Relaxed structures: K2BaSi4

Biaxial strain was applied to K2BaSi4 in the (001) plane. Positive strain is tensile. The atoms and the rest of the lattice relaxed, so that the only stress is the imposed one.

K2BaSi4 (Ima2), -0.75% biaxial strain in the (001) plane, relaxed in PBE:
{"group": "Ima2", "cell": {"a": 9.96, "b": 19.053, "c": 9.038}, "sites": [["Ba", "4a", 0, 0, 0.0118], ["Ba", "4b", 0.25, 0.6724, 0.8244], ["K", "4a", 0, 0, 0.5154], ["K", "4b", 0.25, 0.1214, 0.6745], ["K", "8c", 0.0442, 0.2308, 0.9976], ["Si", "4b", 0.25, 0.0196, 0.2657], ["Si", "4b", 0.25, 0.105, 0.0697], ["Si", "4b", 0.25, 0.5513, 0.2578], ["Si", "4b", 0.25, 0.6437, 0.4392], ["Si", "8c", 0.1261, 0.1284, 0.2925], ["Si", "8c", 0.1276, 0.6578, 0.2077]]}

K2BaSi4 (Ima2), +0.75% biaxial strain in the (001) plane, relaxed in PBE:
{"group": "Ima2", "cell": {"a": 10.111, "b": 19.341, "c": 8.916}, "sites": [["Ba", "4a", 0, 0, 0.0145], ["Ba", "4b", 0.25, 0.6737, 0.8284], ["K", "4a", 0, 0, 0.5153], ["K", "4b", 0.25, 0.118, 0.6705], ["K", "8c", 0.0456, 0.2302, 0.9975], ["Si", "4b", 0.25, 0.0206, 0.2663], ["Si", "4b", 0.25, 0.1042, 0.066], ["Si", "4b", 0.25, 0.5535, 0.2576], ["Si", "4b", 0.25, 0.6446, 0.4418], ["Si", "8c", 0.128, 0.128, 0.2921], ["Si", "8c", 0.1293, 0.6587, 0.2073]]}

K2BaSi4 (Ima2), +1.5% biaxial strain in the (001) plane, relaxed in PBE:
{"group": "Ima2", "cell": {"a": 10.186, "b": 19.485, "c": 8.865}, "sites": [["Ba", "4a", 0, 0, 0.016], ["Ba", "4b", 0.25, 0.6748, 0.8298], ["K", "4a", 0, 0, 0.5151], ["K", "4b", 0.25, 0.1164, 0.6689], ["K", "8c", 0.0463, 0.23, 0.9974], ["Si", "4b", 0.25, 0.0211, 0.2666], ["Si", "4b", 0.25, 0.1038, 0.0643], ["Si", "4b", 0.25, 0.5545, 0.2578], ["Si", "4b", 0.25, 0.6451, 0.443], ["Si", "8c", 0.1289, 0.1279, 0.2917], ["Si", "8c", 0.1302, 0.6592, 0.2071]]}

K2BaSi4 (Ima2), +1.5% biaxial strain in the (001) plane, other dimensions held, relaxed in PBE:
{"group": "Ima2", "cell": {"a": 10.186, "b": 19.485, "c": 8.973}, "sites": [["Ba", "4a", 0, 0, 0.017], ["Ba", "4b", 0.25, 0.6751, 0.8276], ["K", "4a", 0, 0, 0.5144], ["K", "4b", 0.25, 0.1165, 0.6706], ["K", "8c", 0.0458, 0.2299, 0.9975], ["Si", "4b", 0.25, 0.0211, 0.2662], ["Si", "4b", 0.25, 0.1041, 0.0666], ["Si", "4b", 0.25, 0.5545, 0.2591], ["Si", "4b", 0.25, 0.6458, 0.4406], ["Si", "8c", 0.1289, 0.1279, 0.2917], ["Si", "8c", 0.1301, 0.6591, 0.2068]]}
